Computed properties of AgAl5Se8 (P-42m)

This crystal was modelled from AgIn5Se8 (P-42m) by replacing In by Al.

Method
We optimised the atoms and lattice with plane-wave r2SCAN in VASP, keeping the symmetry. We then ran G0W0@PBEsol (VASP) on the result. For comparison we relaxed it with PBEsol (GPAW).

Computing times, on virtual CPUs of a shared AMD EPYC server
Method | k-points | One run
r2SCAN (VASP) | 4×4×2 | not given
r2SCAN (GPAW) | 4×4×2 | 2.4 min on 6 CPUs
PBEsol (GPAW) | 4×4×2 | 94 s on 2 CPUs
SCAN (GPAW) | 4×4×2 | 3.4 min on 2 CPUs
PBE0 (PySCF) | 2×2×1 | not given
HSE06 (PySCF) | 2×2×1 | not given
G0W0@PBEsol (VASP) | 2×2×1 | not given
evGW0@r2SCAN (VASP) | 2×2×1 | not given
One run is the wall time to compute the 14-atom cell from scratch, at fixed geometry with those k-points, plus any analysis of its bands, orbitals and charges, which differs between methods.

The G0W0@PBEsol gap is rough, as its basis and k-mesh aren't fully converged.

Structure
The crystal is tetragonal (P-42m). Its primitive cell in POSCAR format:
AgAl5Se8
1.0
5.4647 0 0
0 5.4647 0
0 0 11.7081
Se Ag Al
8 1 5
Direct
0.2383 0.2383 0.3885
0.2383 0.7617 0.6115
0.7617 0.7617 0.3885
0.7617 0.2383 0.6115
0.265 0.265 0.8573
0.265 0.735 0.1427
0.735 0.735 0.8573
0.735 0.265 0.1427
0 0 0
0.5 0.5 0.5
0 0.5 0.2583
0.5 0 0.7417
0 0.5 0.7417
0.5 0 0.2583

Properties
Method | Band gap (eV) | Formation energy (eV/atom) | Volume per atom (Å³) | Bulk modulus (GPa)
r2SCAN | 1.79 | −0.922 | 24.97 | 39
G0W0@PBEsol | 2.33 | n/a | n/a | n/a
PBEsol | 1.16 | −0.729 | 24.23 | 37

In r2SCAN the gap is indirect; the valence edge is mainly Se p and Ag d; the conduction edge is mainly Se s and Al s. The self-consistent evGW0@r2SCAN in the program VASP gives a band gap of 2.70 eV.

Stability
At 0 K, PBEsol finds no imaginary vibration at the zone centre, though the machine-learned potential PET-OMAD-S+D3(BJ) finds it unstable against strain.